Relaxed structures: BaYbPBr

A uniaxial stress strained BaYbPBr along [0001]. Positive strain is tensile. Indices refer to the conventional cell of the ordered crystal (R3m). The atoms and the rest of the lattice relaxed, so that the only stress is the imposed one.

BaYbPBr (R3m), -1.2% uniaxial strain along [0001], relaxed in PBE (VASP):
{"group": "R3m", "cell": {"a": 4.458, "c": 22.281}, "sites": [["Ba", "3a", 0, 0, 0.2637], ["Br", "3a", 0, 0, 0.4899], ["P", "3a", 0, 0, 0.0099], ["Yb", "3a", 0, 0, 0.7365]]}

BaYbPBr (R3m), -2.4% uniaxial strain along [0001], relaxed in PBE (VASP):
{"group": "R3m", "cell": {"a": 4.471, "c": 22.01}, "sites": [["Ba", "3a", 0, 0, 0.7367], ["Br", "3a", 0, 0, 0.5101], ["P", "3a", 0, 0, 0.99], ["Yb", "3a", 0, 0, 0.2632]]}

BaYbPBr (R3m), -3.6% uniaxial strain along [0001], relaxed in PBE (VASP):
{"group": "R3m", "cell": {"a": 4.486, "c": 21.739}, "sites": [["Ba", "3a", 0, 0, 0.7371], ["Br", "3a", 0, 0, 0.5101], ["P", "3a", 0, 0, 0.9899], ["Yb", "3a", 0, 0, 0.263]]}

BaYbPBr (R3m), -3.6% uniaxial strain along [0001], other dimensions held, relaxed in PBE (VASP):
{"group": "R3m", "cell": {"a": 4.444, "c": 21.739}, "sites": [["Ba", "3a", 0, 0, 0.2627], ["Br", "3a", 0, 0, 0.4897], ["P", "3a", 0, 0, 0.0102], ["Yb", "3a", 0, 0, 0.7374]]}
